Relaxed structures: TaCoSi

In TaCoSi, every Co atom was replaced by Ti, Mo or Ru. Each began in the structure of TaCoSi, and the atoms and the lattice relaxed within its symmetry.

TaCoSi (Cmcm), relaxed in r2SCAN+rVV10:
{"group": "Cmcm", "cell": {"a": 3.546, "b": 9.019, "c": 4.876}, "sites": [["Co", "4a", 0, 0, 0], ["Si", "4c", 0, 0.4191, 0.25], ["Ta", "4c", 0, 0.2885, 0.75]]}

TaTiSi (Cmcm), relaxed in PBEsol:
{"group": "Cmcm", "cell": {"a": 3.833, "b": 9.132, "c": 5.32}, "sites": [["Si", "4c", 0, 0.3894, 0.25], ["Ta", "4c", 0, 0.3003, 0.75], ["Ti", "4a", 0, 0, 0]]}

TaTiSi (Cmcm), relaxed in r2SCAN+rVV10:
{"group": "Cmcm", "cell": {"a": 3.847, "b": 9.159, "c": 5.339}, "sites": [["Si", "4c", 0, 0.3898, 0.25], ["Ta", "4c", 0, 0.2998, 0.75], ["Ti", "4a", 0, 0, 0]]}

TaMoSi (Cmcm), relaxed in PBEsol:
{"group": "Cmcm", "cell": {"a": 3.807, "b": 9.337, "c": 5.206}, "sites": [["Mo", "4a", 0, 0, 0], ["Si", "4c", 0, 0.3907, 0.25], ["Ta", "4c", 0, 0.3022, 0.75]]}

TaMoSi (Cmcm), relaxed in r2SCAN+rVV10:
{"group": "Cmcm", "cell": {"a": 3.783, "b": 9.411, "c": 5.232}, "sites": [["Mo", "4a", 0, 0, 0], ["Si", "4c", 0, 0.3896, 0.25], ["Ta", "4c", 0, 0.3026, 0.75]]}

TaRuSi (Cmcm), unstable to distortion according to a learned potential, relaxed in PBEsol:
{"group": "Cmcm", "cell": {"a": 3.596, "b": 9.203, "c": 5.286}, "sites": [["Ru", "4a", 0, 0, 0], ["Si", "4c", 0, 0.405, 0.25], ["Ta", "4c", 0, 0.2961, 0.75]]}

TaRuSi (Cmcm), unstable to distortion according to a learned potential, relaxed in r2SCAN+rVV10:
{"group": "Cmcm", "cell": {"a": 3.591, "b": 9.223, "c": 5.301}, "sites": [["Ru", "4a", 0, 0, 0], ["Si", "4c", 0, 0.4051, 0.25], ["Ta", "4c", 0, 0.2962, 0.75]]}

TaRuSi (Cmcm), held on the lattice of TaCoSi, relaxed in r2SCAN:
{"group": "Cmcm", "cell": {"a": 3.554, "b": 9.039, "c": 4.885}, "sites": [["Ru", "4a", 0, 0, 0], ["Si", "4c", 0, 0.4048, 0.25], ["Ta", "4c", 0, 0.2926, 0.75]]}

TaRuSi (Cmcm), held on the lattice of TaCoSi, relaxed in PBEsol:
{"group": "Cmcm", "cell": {"a": 3.546, "b": 9.008, "c": 4.879}, "sites": [["Ru", "4a", 0, 0, 0], ["Si", "4c", 0, 0.4039, 0.25], ["Ta", "4c", 0, 0.2931, 0.75]]}

TaRuSi (Cmcm), held on the lattice of TaCoSi, relaxed in r2SCAN+rVV10:
{"group": "Cmcm", "cell": {"a": 3.546, "b": 9.019, "c": 4.876}, "sites": [["Ru", "4a", 0, 0, 0], ["Si", "4c", 0, 0.4046, 0.25], ["Ta", "4c", 0, 0.2927, 0.75]]}
